Monoclinic K4Li4TeSe3 from first principles

This crystal was modelled from NaLiTe (Pnma) by replacing Na by K, then replacing 75% of the Te by Se in an ordered pattern.

Method
Our DFT code relaxed the cell in r2SCAN, with our DFT code's soft PAW datasets, plane waves to 500 eV, Gaussian smearing of 0.02 eV. A copy was also relaxed with PBEsol (our DFT code).

Computing times, on virtual CPUs of a shared Intel Xeon server
Method | k-points | One run
r2SCAN (our DFT code) | 3×5×3 | 2 min on 1 CPU
PBEsol (our DFT code) | 3×5×3 | 78 s on 1 CPU
CAM-B3LYP (VASP) | 2×3×2 | not given
One run is the wall time to compute the 12-atom cell from scratch, at fixed geometry with those k-points, plus any analysis of its bands, orbitals and charges, which differs between methods.

Spin-orbit coupling is left out of the properties listed below, though the crystal holds Te.

Structure
data_K4Li4TeSe3
_symmetry_space_group_name_H-M 'Pm'
_symmetry_Int_Tables_number 6
_cell_length_a 7.99
_cell_length_b 4.626
_cell_length_c 8.254
_cell_angle_alpha 90
_cell_angle_beta 90.98
_cell_angle_gamma 90
loop_
_atom_site_label
_atom_site_fract_x
_atom_site_fract_y
_atom_site_fract_z
Li1 0.6413 0 0.0565
Li2 0.3657 0.5 0.9211
Li3 0.8754 0.5 0.5607
Li4 0.133 0 0.4442
K1 0.5001 0 0.6801
K2 0.509 0.5 0.3267
K3 0.988 0.5 0.1887
K4 0.9889 0 0.8064
Se1 0.8027 0 0.4123
Se2 0.2032 0.5 0.5995
Se3 0.6997 0.5 0.9022
Te1 0.2929 0 0.1014

Properties
Band gap (eV): r2SCAN gives 3.14, PBEsol gives 2.56
Formation energy (eV/atom): r2SCAN gives −1.326, PBEsol gives −1.138
Volume per atom (Å³): r2SCAN gives 25.42, PBEsol gives 24.39
Mean static permittivity: PBEsol gives 10.4

In r2SCAN the gap is direct; the valence edge is mainly Te p and Se p; the conduction edge is mainly K s and Se s. CAM-B3LYP typically makes a semiconductor's gap 2.5 eV too wide. The hybrid CAM-B3LYP in the program VASP disagrees on the band gap, giving 6.09 eV. The hybrid HSE06 in our DFT code has no result, as it relaxes the crystal to another structure.

Stability
At 0 K, r2SCAN finds no imaginary vibration at the zone centre. Its r2SCAN energy of mixing from KLiTe and KLiSe in the Pnma structure is +10 meV/atom.